Relaxed structures: La2Mn2I

Shear strain was applied to La2Mn2I between [1-100] and [0001]. The strain is the decrease of the right angle between them, in hundredths of a radian. Indices refer to the conventional cell of the ordered crystal (P-6m2). Only the atoms relaxed in the strained cells.

La2Mn2I (P-6m2), relaxed in LAK (VASP):
{"group": "P-6m2", "cell": {"a": 4.095, "c": 9.524}, "sites": [["I", "1f", "2/3", "1/3", 0.5], ["La", "2g", 0, 0, 0.2139], ["Mn", "1c", "1/3", "2/3", 0], ["Mn", "1e", "2/3", "1/3", 0]]}

La2Mn2I (P-6m2), relaxed in LDA (CP2K):
{"group": "P-6m2", "cell": {"a": 3.827, "c": 9.409}, "sites": [["I", "1f", "2/3", "1/3", 0.5], ["La", "2g", 0, 0, 0.2275], ["Mn", "1c", "1/3", "2/3", 0], ["Mn", "1e", "2/3", "1/3", 0]]}

La2Mn2I (P-6m2), +1.5% shear strain between [1-100] and [0001], relaxed in PBEsol (VASP):
{"group": "Cm", "cell": {"a": 6.746, "b": 3.895, "c": 9.3, "beta": 90.86}, "sites": [["I", "2a", 0.3335, 0, 0.5], ["La", "2a", 0.0008, 0, 0.2238], ["La", "2a", 0.499, 0.5, 0.7762], ["Mn", "2a", 0.1667, 0.5, 0], ["Mn", "2a", 0.3333, 0, 0]]}

La2Mn2I (P-6m2), +1.5% shear strain between [1-100] and [0001], relaxed in LDA (CP2K):
{"group": "Cm", "cell": {"a": 6.63, "b": 3.828, "c": 9.41, "beta": 90.86}, "sites": [["I", "2a", 0.3335, 0, 0.5], ["La", "2a", 0.0005, 0, 0.2274], ["La", "2a", 0.4994, 0.5, 0.7726], ["Mn", "2a", 0.1666, 0.5, 0.9998], ["Mn", "2a", 0.3333, 0, 0.0002]]}

La2Mn2I (P-6m2), +3% shear strain between [1-100] and [0001], relaxed in PBEsol (VASP):
{"group": "Cm", "cell": {"a": 6.747, "b": 3.895, "c": 9.301, "beta": 91.72}, "sites": [["I", "2a", 0.3341, 0, 0.5], ["La", "2a", 0.0011, 0, 0.2237], ["La", "2a", 0.4985, 0.5, 0.7763], ["Mn", "2a", 0.1665, 0.5, 0.9999], ["Mn", "2a", 0.3332, 0, 0.0001]]}

La2Mn2I (P-6m2), +3% shear strain between [1-100] and [0001], relaxed in LDA (CP2K) (doubtful: the cells may differ in a second way, such as a distortion that only some of them made, so their differences needn't come from the stated change):
{"group": "Cm", "cell": {"a": 6.631, "b": 3.828, "c": 9.41, "beta": 91.72}, "sites": [["I", "2a", 0.3351, 0, 0.5], ["La", "2a", 0.0024, 0, 0.2239], ["La", "2a", 0.4967, 0.5, 0.7768], ["Mn", "2a", 0.1662, 0.5, 0.981], ["Mn", "2a", 0.333, 0, 0.0182]]}

La2Mn2I (P-6m2), +4.5% shear strain between [1-100] and [0001], relaxed in PBEsol (VASP) (doubtful):
{"group": "Cm", "cell": {"a": 6.747, "b": 3.895, "c": 9.302, "beta": 92.58}, "sites": [["I", "2a", 0.3351, 0, 0.4998], ["La", "2a", 0.0017, 0, 0.2236], ["La", "2a", 0.4972, 0.5, 0.7766], ["Mn", "2a", 0.1663, 0.5, 0.9999], ["Mn", "2a", 0.333, 0, 0.0002]]}

La2Mn2I (P-6m2), +4.5% shear strain between [1-100] and [0001], relaxed in LAK (VASP) (doubtful: the cells may differ in a second way, such as a distortion that only some of them made, so their differences needn't come from the stated change):
{"group": "Cm", "cell": {"a": 7.094, "b": 4.095, "c": 9.526, "beta": 92.58}, "sites": [["I", "2a", 0.3351, 0, 0.5007], ["La", "2a", 0.006, 0, 0.2166], ["La", "2a", 0.4928, 0.5, 0.7833], ["Mn", "2a", 0.1651, 0.5, 0.9877], ["Mn", "2a", 0.3343, 0, 0.0118]]}

La2Mn2I (P-6m2), +4.5% shear strain between [1-100] and [0001], relaxed in LDA (CP2K) (doubtful: the cells may differ in a second way, such as a distortion that only some of them made, so their differences needn't come from the stated change):
{"group": "Cm", "cell": {"a": 6.632, "b": 3.828, "c": 9.412, "beta": 92.58}, "sites": [["I", "2a", 0.3369, 0, 0.4998], ["La", "2a", 0.0036, 0, 0.2238], ["La", "2a", 0.4945, 0.5, 0.7771], ["Mn", "2a", 0.1657, 0.5, 0.9811], ["Mn", "2a", 0.3326, 0, 0.0182]]}
